Crystal record: CaInAl2As (P3m1)

The starting structure is that of CaAl2Si2 (P-3m1), with Si replaced by equal parts of In and As in one ordered arrangement.

We optimised the atoms and lattice with plane-wave PBE in VASP, keeping the symmetry. For comparison we relaxed it with the machine-learned potential PET-OMat-S.

Computing times, on virtual CPUs of a shared server
Method | k-points | One run
PBE (VASP) | 10×10×5 | 66 s on 1 CPU
PET-OMat-S | n/a | under 1 s on 1 CPU
One run is the wall time to compute the 5-atom cell from scratch, at fixed geometry with those k-points, plus any analysis of its bands, orbitals and charges, which differs between methods.

The density of states is a broadened average over interpolated bands, and can be 20% or more from the value at the Fermi level itself.

Property | Method and value
Formation energy (eV/atom) | PBE gives −0.252, PET-OMat-S gives −0.254
Volume per atom (Å³) | PBE gives 24.56, PET-OMat-S gives 24.49
Density of states at E_F (states/eV per atom) | PBE gives 0.39
Highest phonon at Γ (cm⁻¹) | PBE gives 246, PET-OMat-S gives 241

It has no band gap in PBE.

At 0 K, PBE finds it unstable against strain.

Trigonal, P3m1 (No. 156), with a = 4.379 Å, c = 7.397 Å
Al 1b (1/3, 2/3, 0.377), 1a (0, 0, 0.615)
Ca 1c (2/3, 1/3, 0.009)
As 1a (0, 0, 0.252)
In 1b (1/3, 2/3, 0.746)